Relaxed structures from a DFT study of interstitial C in Si (Fd-3m); neutral

They can include metastable forms, forms that only their symmetry keeps from distorting, and reference structures, such as a clean host or a free molecule. Many lattices were held, and may come from another functional.

A supercell with the defect (1 C and 64 Si atoms), relaxed in r2SCAN:
65
Lattice="0 0 10.8796 0 -10.8796 0 10.8796 0 0" pbc="T T T"
Si 0.55 -10.068 0.442
Si 8.971 -7.61 0.442
Si 6.126 -10.187 0.679
Si 3.394 -7.491 0.679
Si 0.668 -4.765 0.679
Si 6.174 -4.813 0.686
Si 3.347 -1.986 0.686
Si 8.852 -2.033 0.679
C 10.201 -8.838 0.944
Si 4.76 -8.839 2.04
Si 7.613 -6.252 1.984
Si 2.021 -6.138 2.034
Si 4.76 -3.399 2.014
Si 10.2 -3.399 2.04
Si 7.498 -0.66 2.034
Si 1.907 -0.546 1.984
Si 10.2 -8.838 2.675
Si 3.365 -10.186 3.377
Si 6.155 -7.492 3.377
Si 3.399 -4.76 3.375
Si 8.853 -4.794 3.377
Si 0.667 -2.004 3.377
Si 6.121 -2.038 3.375
Si 8.734 -10.303 3.627
Si 0.786 -7.374 3.628
Si 4.783 -6.116 4.723
Si 2.042 -3.376 4.723
Si 7.477 -3.422 4.723
Si 4.737 -0.682 4.723
Si 2.099 -8.858 4.852
Si 7.421 -8.82 4.852
Si 10.181 -6.061 4.852
Si 10.219 -0.737 4.851
Si 6.07 -10.219 6.128
Si 3.45 -7.459 6.128
Si 6.117 -4.756 6.102
Si 0.7 -4.709 6.128
Si 8.82 -2.089 6.127
Si 3.403 -2.042 6.102
Si 0.688 -10.207 6.165
Si 8.832 -7.471 6.165
Si 4.76 -8.839 7.473
Si 10.2 -8.839 7.498
Si 2.068 -6.091 7.454
Si 7.461 -6.1 7.489
Si 4.76 -3.399 7.472
Si 10.2 -3.399 7.473
Si 2.059 -0.698 7.489
Si 7.452 -0.707 7.453
Si 3.434 -10.207 8.817
Si 8.809 -10.23 8.799
Si 6.086 -7.471 8.817
Si 0.711 -7.448 8.799
Si 8.832 -4.725 8.817
Si 0.688 -2.073 8.817
Si 3.41 -4.749 8.85
Si 6.11 -2.049 8.85
Si 7.425 -8.856 10.122
Si 2.095 -8.821 10.122
Si 10.217 -6.065 10.122
Si 10.183 -0.733 10.122
Si 4.759 -6.12 10.209
Si 2.039 -3.401 10.209
Si 7.481 -3.397 10.209
Si 4.762 -0.678 10.209

A supercell with the defect (1 C and 216 Si atoms), relaxed in r2SCAN:
217
Lattice="0 0 16.3194 0 -16.3194 0 16.3194 0 0" pbc="T T T"
Si 0.538 -15.497 0.449
Si 14.402 -13.042 0.434
Si 6.113 -15.637 0.683
Si 11.577 -15.624 0.676
Si 3.389 -12.933 0.675
Si 8.848 -12.921 0.682
Si 11.639 -10.279 0.683
Si 0.665 -10.217 0.675
Si 6.12 -10.2 0.681
Si 3.399 -7.481 0.681
Si 8.857 -7.497 0.684
Si 14.282 -7.488 0.681
Si 0.678 -4.752 0.683
Si 11.56 -4.76 0.681
Si 6.098 -4.738 0.686
Si 3.311 -1.951 0.688
Si 8.841 -2.039 0.681
Si 14.293 -2.028 0.676
C 15.625 -14.264 0.959
Si 4.752 -14.275 2.044
Si 10.209 -14.283 2.042
Si 13.064 -11.704 1.99
Si 2.018 -11.584 2.04
Si 7.484 -11.56 2.039
Si 10.243 -8.883 2.025
Si 4.756 -8.843 2.043
Si 15.643 -8.849 2.041
Si 2.038 -6.116 2.039
Si 7.477 -6.117 2.035
Si 12.921 -6.124 2.038
Si 10.203 -3.396 2.043
Si 15.635 -3.392 2.044
Si 4.709 -3.349 2.028
Si 7.476 -0.678 2.039
Si 12.945 -0.658 2.041
Si 1.884 -0.523 2.01
Si 15.66 -14.3 2.691
Si 3.365 -15.618 3.396
Si 8.841 -15.64 3.397
Si 6.121 -12.919 3.398
Si 11.599 -12.939 3.387
Si 3.389 -10.212 3.394
Si 8.855 -10.207 3.394
Si 14.299 -10.239 3.387
Si 0.68 -7.481 3.397
Si 6.121 -7.479 3.396
Si 11.567 -7.495 3.393
Si 8.839 -4.761 3.396
Si 14.279 -4.76 3.398
Si 3.393 -4.746 3.394
Si 0.659 -2.005 3.396
Si 6.106 -2.032 3.394
Si 11.572 -2.029 3.395
Si 14.183 -15.758 3.648
Si 0.798 -12.822 3.648
Si 10.225 -11.57 4.743
Si 12.931 -8.864 4.743
Si 2.03 -3.378 4.747
Si 4.738 -0.67 4.746
Si 7.48 -14.279 4.756
Si 4.763 -11.557 4.761
Si 2.041 -8.837 4.759
Si 7.49 -8.839 4.75
Si 4.76 -6.11 4.751
Si 10.199 -6.13 4.75
Si 15.639 -6.12 4.756
Si 7.47 -3.4 4.75
Si 12.917 -3.403 4.761
Si 10.197 -0.681 4.76
Si 2.111 -14.294 4.885
Si 12.86 -14.265 4.869
Si 15.625 -11.5 4.869
Si 15.654 -0.751 4.885
Si 6.112 -15.637 6.109
Si 8.85 -12.921 6.107
Si 6.127 -10.194 6.111
Si 11.563 -10.203 6.116
Si 3.405 -7.474 6.111
Si 8.84 -7.48 6.116
Si 14.281 -7.49 6.107
Si 0.678 -4.752 6.109
Si 6.12 -4.76 6.117
Si 11.554 -4.767 6.111
Si 3.397 -2.037 6.117
Si 8.834 -2.045 6.111
Si 11.514 -15.654 6.175
Si 0.689 -15.648 6.183
Si 3.452 -12.902 6.184
Si 14.274 -12.913 6.177
Si 0.695 -10.154 6.175
Si 14.262 -2.092 6.184
Si 4.792 -14.282 7.511
Si 10.172 -14.275 7.507
Si 15.64 -14.279 7.517
Si 7.489 -11.556 7.466
Si 2.052 -11.546 7.506
Si 12.906 -11.546 7.508
Si 4.767 -8.832 7.472
Si 10.2 -8.84 7.474
Si 15.636 -8.811 7.507
Si 2.042 -6.111 7.467
Si 7.48 -6.12 7.478
Si 12.916 -6.129 7.466
Si 4.759 -3.399 7.475
Si 10.192 -3.407 7.472
Si 15.642 -3.432 7.511
Si 2.055 -0.695 7.513
Si 7.471 -0.682 7.467
Si 12.906 -0.692 7.506
Si 8.818 -15.646 8.843
Si 6.144 -12.913 8.844
Si 3.416 -10.183 8.849
Si 8.839 -10.197 8.833
Si 0.687 -7.458 8.843
Si 6.122 -7.478 8.84
Si 11.558 -7.479 8.833
Si 3.402 -4.761 8.834
Si 8.838 -4.762 8.84
Si 14.273 -4.784 8.844
Si 11.543 -2.056 8.848
Si 6.121 -2.042 8.834
Si 3.415 -15.641 8.855
Si 14.272 -15.647 8.856
Si 0.688 -12.911 8.856
Si 11.547 -12.918 8.853
Si 14.278 -10.187 8.853
Si 0.682 -2.055 8.855
Si 2.049 -14.278 10.204
Si 7.479 -14.278 10.201
Si 12.91 -14.279 10.205
Si 10.188 -11.554 10.204
Si 15.639 -11.55 10.205
Si 4.78 -11.549 10.195
Si 2.049 -8.82 10.196
Si 7.482 -8.838 10.2
Si 12.914 -8.827 10.204
Si 4.76 -6.117 10.2
Si 10.199 -6.121 10.2
Si 15.638 -6.119 10.201
Si 2.045 -3.412 10.207
Si 7.477 -3.4 10.2
Si 12.91 -3.419 10.195
Si 4.772 -0.684 10.207
Si 10.18 -0.689 10.196
Si 15.639 -0.689 10.204
Si 11.541 -15.647 11.544
Si 3.419 -12.912 11.543
Si 0.687 -10.18 11.544
Si 14.272 -2.059 11.543
Si 0.681 -15.641 11.554
Si 6.136 -15.641 11.557
Si 8.824 -12.917 11.554
Si 14.277 -12.917 11.554
Si 6.128 -10.194 11.568
Si 11.552 -10.192 11.553
Si 3.404 -7.471 11.569
Si 8.84 -7.48 11.561
Si 14.277 -7.463 11.554
Si 0.682 -4.775 11.557
Si 6.119 -4.759 11.561
Si 11.555 -4.768 11.568
Si 3.407 -2.047 11.555
Si 8.831 -2.044 11.568
Si 4.783 -14.271 12.896
Si 10.172 -14.285 12.893
Si 15.638 -14.279 12.907
Si 7.482 -11.556 12.932
Si 12.912 -11.552 12.901
Si 2.057 -11.543 12.884
Si 4.764 -8.834 12.926
Si 10.198 -8.838 12.924
Si 15.645 -8.811 12.893
Si 2.041 -6.117 12.934
Si 7.479 -6.119 12.92
Si 12.917 -6.122 12.932
Si 4.76 -3.4 12.926
Si 10.194 -3.404 12.926
Si 15.632 -3.423 12.896
Si 2.045 -0.685 12.903
Si 7.478 -0.681 12.934
Si 12.903 -0.697 12.884
Si 14.256 -15.662 14.228
Si 3.433 -15.641 14.23
Si 0.702 -12.896 14.228
Si 11.521 -12.916 14.223
Si 14.276 -10.16 14.223
Si 0.681 -2.072 14.23
Si 8.843 -15.64 14.288
Si 6.119 -12.919 14.286
Si 3.401 -10.199 14.277
Si 8.847 -10.198 14.291
Si 0.681 -7.482 14.288
Si 6.123 -7.475 14.285
Si 11.558 -7.487 14.29
Si 3.4 -4.751 14.292
Si 8.835 -4.763 14.285
Si 14.279 -4.759 14.286
Si 6.112 -2.04 14.292
Si 11.559 -2.041 14.277
Si 12.863 -14.291 15.544
Si 15.652 -11.502 15.544
Si 2.091 -14.263 15.554
Si 7.48 -14.279 15.646
Si 4.752 -11.558 15.646
Si 10.212 -11.568 15.638
Si 12.928 -8.852 15.638
Si 2.039 -8.85 15.649
Si 7.481 -8.838 15.643
Si 4.759 -6.116 15.644
Si 10.199 -6.121 15.643
Si 15.639 -6.119 15.646
Si 2.028 -3.384 15.64
Si 7.476 -3.398 15.644
Si 12.919 -3.392 15.646
Si 4.744 -0.668 15.64
Si 10.21 -0.679 15.649
Si 15.623 -0.731 15.554

A supercell with the defect (1 C and 64 Si atoms), relaxed in HSE06 with r2SCAN's correction to the forces for the k-mesh:
65
Lattice="0 0 10.8634 0 -10.8634 0 10.8634 0 0" pbc="T T T"
Si 0.548 -10.052 0.446
Si 8.96 -7.602 0.449
Si 6.116 -10.172 0.684
Si 3.39 -7.481 0.685
Si 0.667 -4.758 0.684
Si 6.167 -4.808 0.693
Si 3.342 -1.983 0.694
Si 8.84 -2.03 0.685
C 10.185 -8.826 0.957
Si 4.751 -8.825 2.047
Si 7.603 -6.244 1.991
Si 2.016 -6.127 2.04
Si 4.752 -3.393 2.019
Si 10.183 -3.392 2.047
Si 7.486 -0.658 2.04
Si 1.901 -0.542 1.988
Si 10.182 -8.823 2.684
Si 3.36 -10.172 3.378
Si 6.146 -7.482 3.38
Si 3.394 -4.754 3.376
Si 8.841 -4.788 3.38
Si 0.668 -2.001 3.378
Si 6.113 -2.035 3.376
Si 8.718 -10.291 3.633
Si 0.788 -7.36 3.633
Si 4.774 -6.106 4.724
Si 2.039 -3.369 4.724
Si 7.465 -3.416 4.724
Si 4.728 -0.68 4.724
Si 2.096 -8.845 4.855
Si 7.407 -8.805 4.856
Si 10.165 -6.049 4.855
Si 10.203 -0.736 4.854
Si 6.06 -10.205 6.126
Si 3.447 -7.448 6.127
Si 0.701 -4.701 6.126
Si 6.109 -4.75 6.1
Si 8.806 -2.088 6.126
Si 3.398 -2.04 6.1
Si 0.687 -10.192 6.163
Si 8.82 -7.461 6.163
Si 4.752 -8.826 7.472
Si 10.183 -8.824 7.498
Si 2.063 -6.081 7.451
Si 7.449 -6.09 7.487
Si 4.752 -3.393 7.47
Si 10.184 -3.393 7.471
Si 2.054 -0.696 7.487
Si 7.44 -0.704 7.451
Si 3.429 -10.192 8.811
Si 8.796 -10.216 8.794
Si 6.077 -7.46 8.811
Si 0.711 -7.438 8.794
Si 3.405 -4.743 8.845
Si 8.819 -4.718 8.811
Si 0.687 -2.071 8.811
Si 6.102 -2.046 8.845
Si 2.09 -8.808 10.115
Si 7.413 -8.842 10.116
Si 10.2 -6.054 10.116
Si 10.167 -0.731 10.116
Si 4.75 -6.11 10.204
Si 2.035 -3.393 10.203
Si 7.469 -3.391 10.204
Si 4.752 -0.676 10.203

A supercell with the defect (1 C and 64 Si atoms), relaxed in PBEsol with r2SCAN's correction to the forces for the k-mesh:
65
Lattice="0 0 10.8716 0 -10.8716 0 10.8716 0 0" pbc="T T T"
Si 0.539 -10.075 0.462
Si 8.994 -7.581 0.451
Si 6.103 -10.194 0.688
Si 3.374 -7.504 0.692
Si 0.657 -4.773 0.687
Si 6.165 -4.824 0.7
Si 8.822 -2.062 0.685
Si 3.337 -1.984 0.699
C 10.409 -8.625 0.937
Si 7.618 -6.252 1.99
Si 1.991 -6.157 2.043
Si 4.748 -3.403 2.02
Si 7.461 -0.692 2.031
Si 1.902 -0.538 1.997
Si 4.753 -8.833 2.053
Si 10.188 -3.399 2.05
Si 10.203 -8.809 2.675
Si 3.358 -10.174 3.389
Si 6.159 -7.489 3.377
Si 3.387 -4.773 3.363
Si 8.843 -4.789 3.389
Si 0.672 -2.007 3.377
Si 6.1 -2.049 3.391
Si 8.732 -10.321 3.574
Si 0.776 -7.353 3.677
Si 4.781 -6.11 4.717
Si 2.043 -3.381 4.72
Si 7.469 -3.418 4.735
Si 4.724 -0.68 4.733
Si 7.437 -8.82 4.831
Si 10.214 -0.73 4.838
Si 2.1 -8.849 4.876
Si 10.16 -6.034 4.886
Si 6.079 -10.212 6.117
Si 3.465 -7.447 6.137
Si 6.108 -4.757 6.106
Si 0.706 -4.69 6.145
Si 8.815 -2.073 6.12
Si 3.393 -2.047 6.105
Si 0.681 -10.201 6.168
Si 8.824 -7.473 6.169
Si 4.785 -8.822 7.478
Si 10.189 -8.833 7.508
Si 2.068 -6.087 7.461
Si 7.453 -6.096 7.492
Si 4.749 -3.4 7.476
Si 10.198 -3.362 7.477
Si 2.054 -0.696 7.492
Si 7.443 -0.705 7.457
Si 3.444 -10.2 8.802
Si 8.794 -10.222 8.806
Si 6.098 -7.461 8.845
Si 0.711 -7.449 8.802
Si 8.826 -4.704 8.793
Si 0.69 -2.053 8.841
Si 6.102 -2.052 8.848
Si 3.404 -4.747 8.86
Si 2.088 -8.835 10.116
Si 10.206 -6.043 10.097
Si 10.138 -0.738 10.148
Si 7.428 -8.857 10.158
Si 4.739 -6.125 10.225
Si 2.029 -3.4 10.224
Si 7.457 -3.413 10.204
Si 4.748 -0.685 10.205
